Relaxed structures: Ba2DyNbO6

In Ba2DyNbO6, one Nb atom in 4 was replaced by Mo, Sb or Ta. All runs used one cell of 40 atoms, in which the atoms and the lattice relaxed.

Ba2DyNbO6 (Fm-3m), spin-polarized, relaxed in PBEsol:
{"group": "Fm-3m", "cell": {"a": 8.413}, "sites": [["Ba", "8c", 0.25, 0.25, 0.25], ["Dy", "4a", 0, 0, 0], ["Nb", "4b", 0, 0, 0.5], ["O", "24e", 0, 0, 0.2636]]}

Ba2DyNbO6 (Fm-3m), spin-polarized, relaxed in r2SCAN:
{"group": "Fm-3m", "cell": {"a": 8.467}, "sites": [["Ba", "8c", 0.25, 0.25, 0.25], ["Dy", "4a", 0, 0, 0], ["Nb", "4b", 0, 0, 0.5], ["O", "24e", 0, 0, 0.2643]]}

Mo substituting for Nb in Ba2DyNbO6 (Fm-3m), 1 in 4, spin-polarized, relaxed in PBEsol:
{"group": "Pm-3m", "cell": {"a": 8.397}, "sites": [["Ba", "8g", 0.2503, 0.2503, 0.2503], ["Dy", "1a", 0, 0, 0], ["Dy", "3c", 0, 0.5, 0.5], ["Mo", "1b", 0.5, 0.5, 0.5], ["Nb", "3d", 0, 0, 0.5], ["O", "6e", 0, 0, 0.2636], ["O", "6f", 0.2665, 0.5, 0.5], ["O", "12h", 0, 0.2368, 0.5]]}

Sb substituting for Nb in Ba2DyNbO6 (Fm-3m), 1 in 4, spin-polarized, relaxed in PBEsol:
{"group": "Pm-3m", "cell": {"a": 8.412}, "sites": [["Ba", "8g", 0.2494, 0.2494, 0.2494], ["Dy", "1a", 0, 0, 0], ["Dy", "3c", 0, 0.5, 0.5], ["Nb", "3d", 0, 0, 0.5], ["O", "6e", 0, 0, 0.2637], ["O", "6f", 0.2624, 0.5, 0.5], ["O", "12h", 0, 0.2365, 0.5], ["Sb", "1b", 0.5, 0.5, 0.5]]}

Sb substituting for Nb in Ba2DyNbO6 (Fm-3m), 1 in 4, spin-polarized, relaxed in r2SCAN:
{"group": "Pm-3m", "cell": {"a": 8.464}, "sites": [["Ba", "8g", 0.2497, 0.2497, 0.2497], ["Dy", "1a", 0, 0, 0], ["Dy", "3c", 0, 0.5, 0.5], ["Nb", "3d", 0, 0, 0.5], ["O", "6e", 0, 0, 0.2633], ["O", "6f", 0.2644, 0.5, 0.5], ["O", "12h", 0, 0.2352, 0.5], ["Sb", "1b", 0.5, 0.5, 0.5]]}
